HfFeSe (F-43m)

This crystal was derived from ZrFeSe (F-43m; itself made from TiFeTe by substitution) by replacing Zr by Hf.

The geometry is from PBEsol (GPAW, 550 eV cutoff) under symmetry constraints. Single-point runs followed with r2SCAN+rVV10 (VASP). Values from the machine-learned potential MACE-MPA-0 follow a separate relaxation.

Computing times, on virtual CPUs of a shared server
Method | k-points | One run
PBEsol (GPAW) | 12×12×12 | 33 s on 2 CPUs
r2SCAN+rVV10 (VASP) | 12×12×12 | not given
MACE-MPA-0 | n/a | under 1 s on 1 CPU
One run is the wall time to compute the 3-atom cell from scratch, at fixed geometry with those k-points, plus any analysis of its bands, orbitals and charges, which differs between methods.

The density of states is a broadened average over interpolated bands, and can be 20% or more from the value at the Fermi level itself. The properties listed below are for a state with no moment on Fe.

The crystal is cubic (F-43m). Its primitive cell in POSCAR format:
HfFeSe
1.0
0 2.8788 2.8788
2.8788 0 2.8788
2.8788 2.8788 0
Fe Se Hf
1 1 1
Direct
0.25 0.25 0.25
0 0 0
0.5 0.5 0.5

Property | Method and value
Formation energy (eV/atom) | PBEsol gives −0.542, MACE-MPA-0 gives −0.361
Volume per atom (Å³) | PBEsol gives 15.90, MACE-MPA-0 gives 16.67
Bulk modulus (GPa) | MACE-MPA-0 gives 158
Density of states at E_F (states/eV per atom) | PBEsol gives 0.11, r2SCAN+rVV10 gives 0.04
Shear modulus (GPa) | MACE-MPA-0 gives 34
Highest phonon at Γ (cm⁻¹) | MACE-MPA-0 gives 191

It has no band gap in PBEsol, and the states at the Fermi level are mainly Fe d.

At 0 K, PBEsol in the program VASP finds no imaginary vibration at the zone centre.